Relaxed structures from a DFT study of interstitial P in As2Se3 (P21/c)

They can include metastable forms and reference structures, such as a clean host or a free molecule. Learned potentials proposed many of the starting structures, and made any amorphous part.

A periodic cell (As24PSe36, charge -2, atomic moments summing to 0.5 μB), relaxed in r2SCAN+rVV10:
61
Lattice="0 9.9959 0 0.1042 0 12.0943 12.9675 0 0.0064" pbc="T T T"
As 3.828 6.494 0.215
As 12.539 6.788 0.18
Se 4.394 8.69 1.036
Se 0.258 8.868 1.168
Se 9.064 8.969 1.38
Se 6.216 1.754 1.465
Se 1.875 2.035 1.485
Se 10.572 2.174 1.481
Se 5.722 5.165 1.549
Se 2.168 5.835 1.896
Se 11.079 6.019 1.958
P 7.75 7.216 1.97
As 5.983 8.539 2.823
As 1.788 8.008 2.865
As 10.713 8.195 2.987
As 4.85 2.924 3.144
As 0.532 3.089 3.229
As 9.114 3.111 3.199
Se 8.598 0.982 4.235
Se 12.854 0.998 4.257
Se 4.222 0.755 4.398
Se 4.884 7.048 4.407
Se 0.351 7.054 4.596
Se 9.159 7.252 4.625
Se 2.169 3.825 4.836
Se 6.367 3.809 4.786
Se 10.667 3.939 4.874
As 7.041 1.773 5.918
As 11.303 1.882 5.932
As 2.723 1.762 5.956
As 6.072 8.282 6.144
As 1.798 8.254 6.196
As 10.496 8.395 6.312
Se 2.403 6.178 7.2
Se 6.75 6.202 7.163
Se 11.104 6.302 7.272
Se 4.149 2.97 7.547
Se 8.411 2.993 7.543
Se 12.717 3.072 7.551
Se 4.502 9.069 7.824
Se 0.316 9.143 7.923
Se 8.856 9.172 7.927
As 3.91 6.982 8.939
As 8.221 7.02 8.901
As 12.691 7.033 8.966
As 7.05 1.815 9.217
As 11.308 2.016 9.248
As 2.764 1.911 9.253
Se 6.421 3.932 10.187
Se 2.193 4.049 10.275
Se 10.669 4.122 10.254
Se 6.746 7.99 10.539
Se 2.459 7.934 10.576
Se 11.199 7.966 10.655
Se 4.307 0.971 10.796
Se 8.632 1.097 10.916
Se 12.874 1.221 10.913
As 9.161 3.213 11.948
As 0.619 3.265 11.942
As 4.972 3.065 11.974
As 7.527 6.211 12.069

A periodic cell (As48PSe72, charge -3), relaxed in r2SCAN+rVV10:
121
Lattice="0.1042 9.9959 12.0943 -0.1042 9.9959 -12.0943 -12.9675 9.9959 -0.0064" pbc="T T T"
Se -2.56 11.949 -10.641
Se -6.419 15.894 -10.304
As -11.352 17.929 -9.279
As -3.796 13.134 -8.892
Se -4.431 10.938 -7.864
Se -0.148 10.625 -7.713
Se -12.73 16.865 -7.568
Se -8.392 17.006 -7.557
Se -4.249 16.928 -7.406
Se -2.111 13.722 -7.266
Se -6.603 13.837 -7.184
As -5.943 11.757 -6.175
As -10.435 21.708 -6.155
As -1.682 11.641 -6.135
As -2.644 8.184 -5.965
As -11.399 18.2 -5.974
As -6.979 18.245 -5.988
Se -2.043 16.145 -4.936
Se -2.052 6.175 -4.837
Se -10.642 16.249 -4.807
Se -6.521 16.218 -4.8
Se -8.952 12.895 -4.559
Se -9.032 23.001 -4.57
Se -0.302 12.905 -4.51
Se -4.589 13.008 -4.535
Se -12.964 19.103 -4.367
Se -8.51 19.285 -4.398
Se -4.178 9.16 -4.323
Se -4.23 19.053 -4.171
As -0.448 16.878 -3.284
As -4.601 7.1 -3.155
As -4.876 16.95 -3.179
As -9.127 17.291 -3.201
As -0.599 7.127 -3.056
As -10.308 11.707 -2.905
As -6.063 22.007 -2.857
As -1.717 11.88 -2.797
As -6.02 11.973 -2.841
As -10.345 21.962 -2.792
Se -10.988 13.772 -1.888
Se -2.191 4.005 -1.834
Se -2.296 14.032 -1.84
Se -6.678 14.075 -1.833
Se -10.972 24.081 -1.83
Se -10.562 18.517 -1.71
Se -2.047 8.159 -1.566
Se -6.093 8.032 -1.465
Se -1.881 17.805 -1.534
Se -6.252 17.934 -1.435
Se -8.701 11.08 -1.212
Se -4.503 21.187 -1.198
Se -0.175 11.136 -1.086
Se -4.496 11.173 -1.131
Se -8.736 21.255 -1.11
As -10.321 16.547 -0.32
As -3.779 3.248 -0.155
As -8.244 13.191 -0.165
As -12.465 12.915 -0.128
As -3.821 13.238 -0.119
As -12.475 23.222 -0.109
As -8.061 23.338 -0.12
As -4.667 6.748 0.136
As -0.483 16.62 0.087
As -4.81 16.701 0.124
As -9.08 26.743 0.092
As -12.723 16.251 0.261
Se -0.016 8.511 1.127
Se -4.053 18.762 1.107
Se -12.802 28.683 1.116
Se -8.489 8.797 1.172
Se -4.07 8.739 1.282
Se -8.269 18.898 1.269
Se -11.102 11.637 1.473
Se -6.806 12.039 1.475
Se -2.442 12.019 1.505
Se -11.059 22.031 1.493
Se -6.636 22.14 1.473
Se -2.013 15.812 1.804
P -9.665 17.123 1.836
Se -10.591 25.839 1.797
Se -2.39 5.504 1.864
Se -11.532 15.07 1.944
Se -6.261 15.946 1.886
As -6.875 8.002 2.798
As -2.543 17.939 2.822
As -11.287 18.572 2.787
As -2.578 7.607 2.88
As -6.667 18.125 2.896
As -12.545 12.776 3.14
As -8.234 13.014 3.199
As -3.859 13.037 3.215
As -12.464 23.028 3.227
As -8.054 23.102 3.217
Se -8.758 10.897 4.231
Se -4.478 10.922 4.199
Se -0.131 10.914 4.214
Se -8.642 20.96 4.16
Se -3.97 16.941 4.524
Se -12.352 17.142 4.465
Se -8.187 17.154 4.539
Se -11.022 13.711 4.819
Se -6.662 13.84 4.864
Se -2.308 13.817 4.902
Se -10.896 23.798 4.907
As -1.64 11.749 5.921
As -5.982 11.789 5.911
As -10.184 21.717 5.87
As -2.681 8.193 6.152
As -11.122 18.304 6.178
As -6.747 18.266 6.215
Se -10.45 16.211 7.139
Se -6.13 16.222 7.258
Se -0.192 12.885 7.526
Se -4.546 12.987 7.5
Se -12.736 19.026 7.871
Se -8.314 19.086 7.915
As -8.913 16.956 8.862
As -1.634 11.871 9.226
Se -6.475 14.154 10.22
Se -10.389 17.927 10.569
Se -0.112 10.904 10.829

A periodic cell (As48PSe72, charge -1), relaxed in r2SCAN+rVV10:
121
Lattice="0.1042 9.9959 12.0943 -0.1042 9.9959 -12.0943 -12.9675 9.9959 -0.0064" pbc="T T T"
Se -2.485 12.071 -10.646
Se -6.441 15.894 -10.283
As -11.378 17.951 -9.24
As -3.844 13.067 -8.881
Se -4.453 10.934 -7.924
Se -0.121 10.805 -7.832
Se -12.802 16.94 -7.53
Se -8.447 16.954 -7.528
Se -6.656 13.816 -7.228
Se -2.215 13.779 -7.233
As -1.638 11.712 -6.157
As -5.976 11.758 -6.208
As -10.384 21.761 -6.182
As -2.774 8.251 -5.945
As -11.421 18.207 -5.936
As -7.084 18.233 -5.942
Se -10.769 16.165 -4.867
Se -2.147 6.24 -4.846
Se -6.414 16.213 -4.838
Se -2.185 16.254 -4.82
Se -8.913 12.918 -4.608
Se -4.577 12.993 -4.615
Se -0.278 12.983 -4.557
Se -8.98 22.997 -4.586
Se -4.355 9.148 -4.309
Se -8.628 19.097 -4.257
Se -12.907 19.112 -4.25
Se -4.32 19.16 -4.201
As -9.184 16.971 -3.255
As -4.788 7.053 -3.204
As -4.836 17.044 -3.193
As -0.584 16.973 -3.151
As -0.667 7.103 -3.075
As -10.292 11.839 -2.905
As -5.964 11.951 -2.896
As -1.701 11.943 -2.847
As -10.36 21.965 -2.848
As -6.021 21.991 -2.84
Se -10.802 13.957 -1.878
Se -6.592 14.031 -1.855
Se -2.279 14.081 -1.853
Se -2.254 4.153 -1.849
Se -10.944 24.08 -1.845
Se -2.057 8.205 -1.551
Se -6.263 8.007 -1.492
Se -10.56 17.912 -1.466
Se -6.163 18.141 -1.468
Se -1.956 17.981 -1.407
Se -8.686 11.014 -1.29
Se -0.158 1.205 -1.181
Se -4.397 11.175 -1.217
Se -0.163 11.161 -1.156
Se -8.777 21.186 -1.182
Se -4.437 21.243 -1.165
As -8.095 13.045 -0.184
As -12.333 13.203 -0.153
As -3.781 3.319 -0.143
As -3.804 13.229 -0.142
As -8.83 16.882 -0.11
As -12.464 23.223 -0.138
As -8.116 23.24 -0.135
As -4.82 6.814 0.092
As -0.55 16.713 0.146
As -4.806 16.838 0.105
As -9.168 26.711 0.116
As -0.372 6.522 0.375
Se -0.055 8.747 1.193
Se -8.553 8.769 1.183
Se -4.266 8.852 1.203
Se -4.136 18.853 1.2
Se -12.833 28.751 1.178
Se -8.636 18.817 1.267
Se -9.847 15.286 1.409
Se -11.061 11.873 1.461
Se -6.682 11.881 1.465
Se -2.409 12.018 1.479
Se -11.075 21.994 1.464
Se -6.685 22.054 1.457
Se -6.341 15.951 1.783
Se -10.697 25.841 1.821
Se -2.215 5.86 1.899
Se -2.079 15.876 1.851
P -11.855 15.817 2.17
As -6.955 7.993 2.833
As -2.675 8.029 2.835
As -6.972 18.032 2.846
As -2.601 18.001 2.868
As -11.533 17.982 2.976
As -12.474 12.949 3.175
As -8.132 12.877 3.179
As -3.821 13.024 3.204
As -12.452 23.034 3.192
As -8.109 23.039 3.181
Se -4.388 10.905 4.217
Se -0.083 10.929 4.205
Se -8.678 20.903 4.154
Se -8.723 10.806 4.261
Se -4.056 16.999 4.546
Se -4.077 7.056 4.611
Se -8.357 16.985 4.551
Se 0.027 7.234 4.827
Se -10.872 13.797 4.787
Se -6.604 13.772 4.839
Se -2.259 13.819 4.878
Se -10.863 23.791 4.856
As -5.915 11.757 5.928
As -1.59 11.774 5.929
As -10.206 21.724 5.871
As -2.684 8.315 6.186
As -6.936 18.19 6.153
As -11.391 18.368 6.283
Se -6.267 16.168 7.23
Se -10.706 16.254 7.198
Se -4.525 13.004 7.516
Se -0.173 12.99 7.516
Se -8.458 19.052 7.868
Se -12.844 19.137 8.071
As -9.077 16.933 8.853
As -1.609 12.022 9.244
Se -6.522 14.116 10.231
Se -10.467 17.926 10.609

A periodic cell (As48PSe72, charge +1), relaxed in r2SCAN+rVV10:
121
Lattice="0.1042 9.9959 12.0943 -0.1042 9.9959 -12.0943 -12.9675 9.9959 -0.0064" pbc="T T T"
Se -2.522 12.024 -10.623
Se -6.568 15.933 -10.278
As -11.434 18.044 -9.238
As -3.904 13.03 -8.881
Se -4.509 10.91 -7.903
Se -0.15 10.891 -7.912
Se -4.336 16.775 -7.636
Se -12.834 17.037 -7.51
Se -8.476 17.038 -7.503
Se -6.686 13.796 -7.21
Se -2.282 13.76 -7.237
As -6.047 11.726 -6.193
As -1.646 11.707 -6.166
As -10.316 21.733 -6.181
As -2.787 8.282 -5.897
As -11.422 18.266 -5.924
As -7.061 18.265 -5.922
Se -2.149 6.221 -4.855
Se -10.753 16.218 -4.881
Se -6.437 16.218 -4.835
Se -4.639 12.918 -4.585
Se -0.218 12.888 -4.573
Se -8.936 12.993 -4.59
Se -8.95 22.991 -4.577
Se -2.615 15.723 -4.486
Se -4.308 9.119 -4.178
Se -12.926 19.096 -4.191
Se -8.58 19.126 -4.224
Se -4.257 19.149 -3.94
As -4.9 6.998 -3.196
As -0.551 6.977 -3.202
As -0.808 16.754 -3.173
As -9.177 17.009 -3.226
As -4.936 16.935 -3.079
As -10.338 11.992 -2.863
As -6.043 11.945 -2.842
As -1.657 11.933 -2.841
As -10.331 21.959 -2.844
As -6.024 22.033 -2.837
Se -6.604 14.078 -1.861
Se -2.287 4.16 -1.812
Se -2.219 14.041 -1.782
Se -10.927 14.098 -1.849
Se -10.939 24.067 -1.835
Se -6.303 8.019 -1.468
Se -1.938 7.983 -1.46
Se -10.563 18.023 -1.495
Se -2.003 17.917 -1.419
Se -6.367 18.064 -1.423
Se -0.161 1.206 -1.218
Se -8.775 11.201 -1.19
Se -4.443 11.176 -1.183
Se -0.107 11.151 -1.16
Se -8.742 21.206 -1.181
Se -4.444 21.258 -1.173
As -3.804 3.303 -0.101
As -12.444 13.227 -0.141
As -8.121 13.246 -0.133
As -3.823 13.221 -0.12
As -12.446 23.201 -0.113
As -8.134 23.261 -0.118
As -9.092 16.801 0.038
As -4.923 6.76 0.109
As -0.506 6.765 0.11
As -4.94 16.811 0.148
As -9.258 26.766 0.138
As -0.57 16.719 0.182
Se -8.619 8.835 1.176
Se -4.223 8.783 1.203
Se -12.887 18.804 1.203
Se -8.504 18.852 1.157
Se -4.263 18.853 1.196
Se -12.896 28.8 1.165
Se -11.043 11.993 1.448
Se -6.717 12.016 1.46
Se -2.431 12.027 1.491
Se -11.047 21.981 1.494
Se -6.721 22.044 1.478
Se -2.042 5.835 1.773
Se -10.586 15.945 1.76
Se -6.422 15.944 1.883
Se -2.118 15.934 1.877
Se -10.741 25.914 1.871
As -11.122 18.084 2.705
As -2.706 7.887 2.832
As -7.027 8.058 2.826
As -6.987 18.072 2.872
As -2.689 18.069 2.863
As -12.434 13.013 3.181
As -8.13 13.022 3.186
As -3.826 13.108 3.182
As -12.456 23.029 3.191
As -8.145 23.038 3.196
Se -8.675 10.904 4.202
Se -4.352 10.997 4.239
Se -8.743 20.917 4.187
Se -0.173 10.971 4.252
Se -12.449 16.916 4.39
Se -8.434 17.071 4.598
Se -4.108 17.092 4.594
Se -2.247 14.03 4.761
Se -10.859 13.787 4.856
Se -6.576 13.848 4.852
Se -10.891 23.82 4.861
P -2.306 6.899 5.683
As -5.913 11.818 5.931
As -1.648 12.031 5.915
As -10.25 21.772 5.915
As -11.279 18.107 6.073
As -7.033 18.287 6.211
As -2.526 9.084 6.421
Se -6.386 16.227 7.237
Se -10.752 16.159 7.29
Se -4.533 13.066 7.527
Se -0.177 13.115 7.542
Se -0.352 8.855 7.678
Se -8.582 19.106 7.918
As -9.145 16.994 8.93
As -1.608 12.066 9.231
Se -6.521 14.143 10.269
Se -10.579 17.981 10.63

A periodic cell (As48PSe72, charge +3), relaxed in r2SCAN+rVV10:
121
Lattice="0.1042 9.9959 12.0943 -0.1042 9.9959 -12.0943 -12.9675 9.9959 -0.0064" pbc="T T T"
Se -2.47 12.01 -10.606
Se -6.479 15.9 -10.244
As -11.4 17.972 -9.244
As -3.86 13.026 -8.875
Se -4.474 10.914 -7.87
Se -0.139 10.877 -7.897
Se -12.806 16.964 -7.528
Se -8.463 17.012 -7.53
Se -6.606 13.84 -7.218
Se -2.283 13.787 -7.209
As -10.316 21.707 -6.262
As -1.646 11.725 -6.177
As -5.979 11.792 -6.155
As -2.819 8.302 -5.894
As -11.396 18.195 -5.943
As -7.064 18.248 -5.944
Se -2.219 6.191 -4.927
Se -10.73 16.13 -4.926
Se -6.42 16.203 -4.87
Se -2.144 16.161 -4.851
Se -8.992 12.994 -4.61
Se -4.567 13.012 -4.568
Se -0.239 12.962 -4.568
Se -8.944 22.976 -4.64
Se -12.975 19.03 -4.272
Se -8.617 19.051 -4.233
Se -4.253 19.102 -4.223
Se -4.23 9.121 -4.127
As -0.6 6.921 -3.257
As -9.127 16.885 -3.291
As -0.533 16.928 -3.217
As -4.849 16.999 -3.211
As -4.813 6.988 -3.118
As -10.413 22.019 -3.007
As -6.013 12.017 -2.867
As -5.871 21.982 -2.883
As -10.343 11.971 -2.838
As -1.667 11.976 -2.846
Se -6.588 14.131 -1.853
Se -10.943 24.07 -1.893
Se -2.242 4.096 -1.822
Se -10.93 14.085 -1.846
Se -2.19 14.087 -1.815
Se -10.67 17.834 -1.623
Se -1.914 7.973 -1.484
Se -1.905 17.937 -1.47
Se -6.235 18.046 -1.478
Se -6.25 7.999 -1.434
Se -8.625 21.21 -1.39
Se -0.118 11.116 -1.176
Se -8.731 11.219 -1.19
Se -4.456 11.208 -1.197
Se -4.387 21.209 -1.162
Se -0.104 1.171 -1.134
As -3.799 13.259 -0.169
As -3.749 3.274 -0.093
As -12.414 13.228 -0.11
As -8.103 13.27 -0.139
As -12.36 23.152 -0.137
As -8.055 23.266 -0.113
P -10.27 20.193 0.034
As -0.525 6.737 0.121
As -4.852 6.752 0.145
As -0.504 16.698 0.113
As -4.819 16.818 0.076
As -9.224 16.877 0.1
As -9.19 26.74 0.124
Se -8.554 8.798 1.174
Se -4.182 8.797 1.183
Se -12.873 18.778 1.247
Se -4.091 18.827 1.177
Se -8.756 19.008 1.244
Se -12.937 28.74 1.221
Se -2.437 11.956 1.423
Se -10.763 22.004 1.411
Se -11.008 11.986 1.466
Se -6.676 12.05 1.456
Se -6.707 22.045 1.489
Se -2.03 5.887 1.835
Se -2.072 15.811 1.812
Se -10.659 15.897 1.81
Se -6.406 16.038 1.806
Se -10.695 25.865 1.838
As -6.966 8.028 2.831
As -2.535 17.95 2.811
As -2.637 7.993 2.859
As -11.32 17.93 2.919
As -12.436 12.994 3.171
As -8.098 13.034 3.182
As -3.779 12.967 3.151
As -8.095 23.072 3.245
As -6.27 17.898 3.267
As -12.81 22.947 3.404
Se -8.642 10.902 4.162
Se -4.339 10.901 4.215
Se -8.714 20.953 4.231
Se -0.15 10.741 4.301
Se -4.136 16.918 4.522
Se -4.055 6.983 4.571
Se -12.722 16.904 4.613
Se -8.083 17.072 4.611
Se -1.951 13.716 4.737
Se -10.871 13.781 4.842
Se -11.075 23.767 4.848
Se -6.541 13.822 4.873
As -5.872 11.777 5.91
As -10.283 21.74 5.917
As -1.593 11.665 6.059
As -2.649 8.207 6.162
As -11.313 18.191 6.167
As -6.918 18.36 6.359
Se -10.591 16.164 7.204
Se -6.279 16.251 7.285
Se -4.431 13.039 7.469
Se -0.177 12.944 7.565
Se -12.804 19.053 7.891
Se -8.553 19.122 7.953
As -9.086 16.975 8.917
As -1.582 11.945 9.32
Se -6.496 14.074 10.22
Se -10.516 17.957 10.635

A periodic cell (As48PSe72, charge -2, atomic moments summing to 0.6 μB), relaxed in r2SCAN+rVV10:
121
Lattice="0.1042 9.9959 12.0943 -0.1042 9.9959 -12.0943 -12.9675 9.9959 -0.0064" pbc="T T T"
Se -2.534 11.933 -10.647
Se -6.395 15.894 -10.309
As -11.351 17.942 -9.295
As -3.828 13.033 -8.891
Se -4.462 10.909 -7.878
Se -0.153 10.666 -7.751
Se -12.732 16.887 -7.579
Se -8.392 16.998 -7.566
Se -4.225 16.941 -7.449
Se -2.167 13.716 -7.273
Se -6.606 13.836 -7.202
As -5.977 11.764 -6.176
As -10.401 21.727 -6.159
As -1.674 11.655 -6.139
As -2.65 8.18 -5.965
As -11.385 18.205 -5.991
As -6.98 18.235 -5.994
Se -2.047 16.145 -4.95
Se -2.035 6.171 -4.846
Se -10.64 16.249 -4.83
Se -6.516 16.208 -4.815
Se -8.952 12.894 -4.567
Se -4.596 12.996 -4.558
Se -9.005 23.01 -4.577
Se -0.297 12.922 -4.534
Se -12.955 19.111 -4.38
Se -8.504 19.273 -4.395
Se -4.179 9.127 -4.299
Se -4.237 19.045 -4.185
As -0.469 16.884 -3.28
As -4.661 7.046 -3.192
As -4.875 16.942 -3.189
As -9.14 17.278 -3.21
As -0.543 7.109 -3.105
As -10.314 11.708 -2.914
As -6.022 11.962 -2.854
As -6.055 21.997 -2.862
As -1.707 11.894 -2.816
As -10.342 21.971 -2.811
Se -10.984 13.781 -1.907
Se -2.296 14.035 -1.854
Se -6.67 14.066 -1.852
Se -2.192 4.014 -1.827
Se -10.957 24.09 -1.843
Se -10.58 18.544 -1.738
Se -6.118 8.018 -1.49
Se -1.951 8.106 -1.538
Se -1.904 17.819 -1.537
Se -6.257 17.93 -1.452
Se -8.711 11.084 -1.216
Se -4.484 11.172 -1.157
Se -4.491 21.182 -1.202
Se -0.157 11.16 -1.111
Se -8.746 21.249 -1.125
As -10.487 16.555 -0.373
As -8.232 13.195 -0.177
As -3.772 3.231 -0.15
As -12.461 12.935 -0.148
As -3.82 13.233 -0.131
As -12.468 23.241 -0.123
As -8.063 23.326 -0.125
As -4.691 6.773 0.109
As -0.499 16.638 0.082
As -4.831 16.694 0.118
As -9.085 26.734 0.089
As -0.077 6.355 0.399
Se -4.092 18.755 1.109
Se -12.809 28.697 1.11
Se -0.053 8.644 1.176
Se -8.472 8.789 1.16
Se -4.108 8.789 1.234
Se -8.318 18.889 1.244
Se -11.086 11.684 1.464
Se -6.798 12.029 1.457
Se -2.432 12.021 1.491
Se -11.064 22.043 1.485
Se -6.654 22.11 1.466
P -9.771 17.144 1.717
Se -2.022 15.824 1.803
Se -10.601 25.845 1.791
Se -2.284 5.663 1.877
Se -11.604 15.142 1.881
Se -6.302 15.925 1.868
As -6.873 7.999 2.799
As -2.563 17.949 2.814
As -11.306 18.591 2.822
As -2.603 7.78 2.877
As -6.725 18.095 2.871
As -12.512 12.789 3.152
As -8.217 13.011 3.182
As -3.857 13.036 3.201
As -12.465 23.055 3.219
As -8.066 23.09 3.206
Se -8.745 10.898 4.222
Se -4.459 10.919 4.192
Se -0.132 10.942 4.208
Se -8.653 20.956 4.161
Se -3.98 16.95 4.524
Se -8.235 17.131 4.535
Se -12.388 17.168 4.475
Se -10.988 13.729 4.809
Se -6.646 13.826 4.849
Se -2.315 13.829 4.892
Se -10.889 23.812 4.899
As -5.967 11.78 5.902
As -1.641 11.767 5.918
As -10.197 21.729 5.865
As -2.672 8.199 6.147
As -11.141 18.313 6.194
As -6.792 18.252 6.191
Se -10.48 16.211 7.14
Se -6.158 16.198 7.224
Se -0.191 12.904 7.521
Se -4.543 12.985 7.497
Se -12.76 19.033 7.873
Se -8.322 19.073 7.911
As -8.935 16.942 8.86
As -1.624 11.885 9.22
Se -6.463 14.14 10.224
Se -10.391 17.926 10.568
Se -0.103 10.919 10.824

A periodic cell (As48PSe72, atomic moments summing to 0.7 μB), relaxed in r2SCAN+rVV10:
121
Lattice="0.1042 9.9959 12.0943 -0.1042 9.9959 -12.0943 -12.9675 9.9959 -0.0064" pbc="T T T"
Se -2.516 11.976 -10.624
Se -6.444 15.869 -10.203
As -11.378 18.009 -9.274
As -3.924 12.952 -8.881
Se -4.511 10.814 -7.923
Se -0.141 10.867 -7.896
Se -12.775 16.997 -7.54
Se -8.497 17.005 -7.539
Se -6.678 13.701 -7.197
Se -2.312 13.724 -7.237
As -6.138 11.567 -6.255
As -1.644 11.69 -6.155
As -10.347 21.749 -6.17
As -2.743 8.199 -5.919
As -11.39 18.229 -5.93
As -7.135 18.243 -5.923
P -1.644 16.662 -5.135
Se -2.061 6.157 -4.869
Se -10.729 16.191 -4.863
Se -6.608 16.18 -4.865
Se -4.73 12.632 -4.584
Se -8.919 12.937 -4.569
Se -0.266 12.941 -4.56
Se -3.239 15.321 -4.631
Se -8.955 22.983 -4.569
Se -4.258 9.018 -4.186
Se -4.263 19.03 -4.189
Se -12.912 19.078 -4.212
Se -8.64 19.132 -4.205
As -4.93 16.9 -3.265
As -4.818 6.89 -3.197
As -0.501 6.96 -3.197
As -9.172 17.007 -3.188
As -0.424 17.096 -3.2
As -6.108 11.786 -2.772
As -10.376 11.975 -2.849
As -1.67 11.95 -2.809
As -10.359 21.962 -2.843
As -6.041 21.95 -2.838
Se -6.601 13.981 -1.881
Se -2.297 4.096 -1.829
Se -10.93 14.104 -1.85
Se -10.943 24.078 -1.837
Se -2.208 14.028 -1.7
Se -6.224 7.916 -1.474
Se -1.916 7.962 -1.468
Se -10.591 18.004 -1.455
Se -1.954 17.98 -1.52
Se -6.317 18.013 -1.419
Se -0.134 1.203 -1.177
Se -4.436 11.111 -1.157
Se -0.088 11.146 -1.164
Se -8.784 21.179 -1.176
Se -4.46 21.17 -1.178
Se -8.854 11.177 -1.142
As -3.807 3.223 -0.12
As -12.437 13.245 -0.129
As -8.131 13.23 -0.131
As -3.783 13.156 -0.084
As -12.445 23.201 -0.111
As -8.134 23.226 -0.125
As -0.51 6.75 0.141
As -4.893 16.744 0.09
As -9.162 16.752 0.101
As -0.549 16.752 0.086
As -9.136 26.72 0.136
As -4.834 6.713 0.154
Se -8.472 8.78 1.173
Se -4.205 8.785 1.167
Se -12.811 18.803 1.165
Se -8.487 18.79 1.174
Se -4.209 18.769 1.168
Se -12.849 28.782 1.152
Se -2.413 11.94 1.538
Se -11.045 12.001 1.465
Se -6.748 11.989 1.473
Se -11.036 21.98 1.496
Se -6.742 21.992 1.474
Se -10.658 15.913 1.841
Se -6.368 15.868 1.834
Se -2.044 15.881 1.804
Se -10.685 25.885 1.83
Se -2.018 5.918 1.876
As -2.586 8.067 2.817
As -6.93 17.983 2.845
As -2.629 17.988 2.828
As -11.199 18.053 2.807
As -6.926 8.002 2.862
As -12.461 12.998 3.194
As -8.154 13.006 3.195
As -3.823 13.028 3.208
As -12.446 23.022 3.199
As -8.153 23.008 3.191
Se -8.736 10.891 4.2
Se -4.42 10.923 4.216
Se -0.081 10.924 4.223
Se -8.791 20.881 4.153
Se -3.925 7.104 4.603
Se -8.343 16.97 4.57
Se -4.024 16.967 4.56
Se -12.605 17.08 4.563
Se -10.899 13.798 4.864
Se -6.587 13.797 4.862
Se -2.254 13.845 4.854
Se -10.881 23.802 4.879
As -5.941 11.751 5.926
As -1.592 11.81 5.928
As -10.245 21.743 5.917
As -2.64 8.546 6.091
As -6.922 18.171 6.174
As -11.158 18.271 6.157
Se -6.289 16.114 7.224
Se -10.598 16.198 7.217
Se -4.532 12.961 7.528
Se -0.191 13.028 7.534
Se -8.408 19.052 7.902
Se -12.602 19.207 7.9
As -9.012 16.937 8.897
As -1.594 11.989 9.245
Se -6.508 14.075 10.257
Se -10.392 17.974 10.626

A periodic cell (As48PSe72, charge +2, atomic moments summing to 0.6 μB), relaxed in r2SCAN+rVV10:
121
Lattice="0.1042 9.9959 12.0943 -0.1042 9.9959 -12.0943 -12.9675 9.9959 -0.0064" pbc="T T T"
Se -2.495 12.013 -10.617
Se -6.464 15.895 -10.253
As -11.367 18.003 -9.243
As -3.906 13.022 -8.897
Se -4.502 10.899 -7.914
Se -0.163 10.899 -7.921
Se -12.778 17.004 -7.515
Se -8.45 17 -7.528
Se -6.656 13.796 -7.22
Se -2.337 13.792 -7.228
As -10.339 21.716 -6.262
As -6.005 11.733 -6.185
As -1.683 11.728 -6.208
As -2.725 8.235 -5.908
As -11.356 18.215 -5.92
As -7.044 18.233 -5.942
Se -2.074 6.188 -4.851
Se -10.697 16.157 -4.881
Se -6.418 16.183 -4.868
Se -2.095 16.184 -4.859
Se -8.983 12.967 -4.613
Se -4.608 12.976 -4.598
Se -0.301 12.988 -4.6
Se -8.966 22.979 -4.634
Se -4.237 9.09 -4.194
Se -12.868 19.071 -4.204
Se -8.569 19.069 -4.222
Se -4.266 19.08 -4.194
As -9.077 16.917 -3.258
As -4.821 6.982 -3.177
As -0.503 6.97 -3.184
As -4.848 16.965 -3.191
As -0.522 16.972 -3.191
As -10.474 22.056 -3.008
As -6.021 11.97 -2.875
As -1.749 12.001 -2.895
As -5.927 21.93 -2.868
As -10.346 11.955 -2.844
Se -10.924 14.08 -1.861
Se -6.588 14.092 -1.876
Se -2.286 14.116 -1.87
Se -10.98 24.143 -1.939
Se -2.278 4.083 -1.837
Se -6.24 7.989 -1.466
Se -1.904 8.005 -1.464
Se -10.524 17.894 -1.511
Se -6.243 17.979 -1.456
Se -1.918 17.978 -1.455
Se -8.78 21.186 -1.332
Se -8.744 11.198 -1.192
Se -4.444 11.196 -1.2
Se -0.166 11.205 -1.207
Se -0.116 1.185 -1.131
Se -4.425 21.187 -1.149
As -3.83 13.264 -0.169
As -12.513 23.314 -0.23
As -3.777 3.262 -0.105
As -12.422 13.249 -0.127
As -8.101 13.253 -0.149
As -8.121 23.252 -0.12
As -4.846 6.754 0.126
As -0.511 6.798 0.139
As -4.831 16.744 0.128
As -0.508 16.752 0.134
P -10.535 20.313 0.057
As -9.173 26.749 0.125
As -9.109 16.777 0.169
Se -8.519 8.802 1.172
Se -4.196 8.799 1.182
Se -4.188 18.78 1.206
Se -12.846 28.785 1.195
Se -12.884 18.828 1.294
Se -8.476 18.842 1.257
Se -2.424 12.003 1.428
Se -10.948 22.186 1.355
Se -11.023 12.018 1.462
Se -6.689 12.03 1.455
Se -6.76 22.031 1.475
Se -2.009 5.917 1.848
Se -10.666 15.911 1.839
Se -2.041 15.873 1.844
Se -10.677 25.886 1.845
Se -6.333 15.857 1.85
As -6.947 8.017 2.837
As -2.648 8.013 2.868
As -6.841 17.941 2.925
As -11.254 17.982 2.911
As -2.61 17.984 2.871
As -12.452 13.021 3.168
As -8.103 13.035 3.177
As -3.773 13.012 3.166
As -8.143 23.054 3.228
As -12.809 23.032 3.409
Se -8.676 10.905 4.155
Se -4.333 10.922 4.204
Se -8.789 20.936 4.19
Se -0.141 10.802 4.261
Se -4.05 6.99 4.585
Se -12.669 16.98 4.61
Se -8.313 16.98 4.599
Se -4.007 16.966 4.603
Se -10.885 13.794 4.844
Se -2.004 13.753 4.792
Se -6.546 13.812 4.871
Se -11.073 23.796 4.883
As -5.887 11.757 5.898
As -10.307 21.74 5.918
As -1.595 11.675 6.033
As -2.655 8.226 6.181
As -11.272 18.234 6.198
As -6.943 18.235 6.206
Se -10.611 16.189 7.233
Se -6.285 16.186 7.253
Se -4.471 12.988 7.497
Se -0.183 12.932 7.569
Se -12.792 19.091 7.907
Se -8.471 19.089 7.903
As -9.05 16.979 8.909
As -1.595 11.934 9.313
Se -6.561 14.032 10.21
Se -10.469 17.983 10.627
